Relaxed structures: Hf4CN3

Biaxial strain was applied to Hf4CN3 in the (001) plane. Positive strain is tensile. Indices refer to the conventional cell of the ordered crystal (Cmmm). On the cubic axes of the simpler crystal in which C and N aren't told apart, (001) is of the type {110}. The atoms and the rest of the lattice relaxed, so that the only stress is the imposed one.

Hf4CN3 (Cmmm), relaxed in PBE:
{"group": "Cmmm", "cell": {"a": 6.473, "b": 9.15, "c": 3.236}, "sites": [["C", "2a", 0, 0, 0], ["Hf", "4h", 0.2462, 0, 0.5], ["Hf", "4i", 0, 0.2474, 0], ["N", "2b", 0, 0.5, 0], ["N", "4f", 0.25, 0.25, 0.5]]}

Hf4CN3 (Cmmm), -1% biaxial strain in the (001) plane, relaxed in PBE:
{"group": "Cmmm", "cell": {"a": 6.409, "b": 9.058, "c": 3.256}, "sites": [["C", "2a", 0, 0, 0], ["Hf", "4h", 0.2463, 0, 0.5], ["Hf", "4i", 0, 0.248, 0], ["N", "2b", 0, 0.5, 0], ["N", "4f", 0.25, 0.25, 0.5]]}

Hf4CN3 (Cmmm), -0.5% biaxial strain in the (001) plane, relaxed in PBE:
{"group": "Cmmm", "cell": {"a": 6.441, "b": 9.104, "c": 3.246}, "sites": [["C", "2a", 0, 0, 0], ["Hf", "4h", 0.2462, 0, 0.5], ["Hf", "4i", 0, 0.2477, 0], ["N", "2b", 0, 0.5, 0], ["N", "4f", 0.25, 0.25, 0.5]]}

Hf4CN3 (Cmmm), +0.5% biaxial strain in the (001) plane, relaxed in PBE:
{"group": "Cmmm", "cell": {"a": 6.506, "b": 9.195, "c": 3.226}, "sites": [["C", "2a", 0, 0, 0], ["Hf", "4h", 0.2461, 0, 0.5], ["Hf", "4i", 0, 0.247, 0], ["N", "2b", 0, 0.5, 0], ["N", "4f", 0.25, 0.25, 0.5]]}

Hf4CN3 (Cmmm), +1% biaxial strain in the (001) plane, relaxed in PBE:
{"group": "Cmmm", "cell": {"a": 6.538, "b": 9.241, "c": 3.216}, "sites": [["C", "2a", 0, 0, 0], ["Hf", "4h", 0.2461, 0, 0.5], ["Hf", "4i", 0, 0.2466, 0], ["N", "2b", 0, 0.5, 0], ["N", "4f", 0.25, 0.25, 0.5]]}

Hf4CN3 (Cmmm), +1% biaxial strain in the (001) plane, other dimensions held, relaxed in PBE:
{"group": "Cmmm", "cell": {"a": 6.538, "b": 9.241, "c": 3.236}, "sites": [["C", "2a", 0, 0, 0], ["Hf", "4h", 0.2459, 0, 0.5], ["Hf", "4i", 0, 0.2468, 0], ["N", "2b", 0, 0.5, 0], ["N", "4f", 0.25, 0.25, 0.5]]}
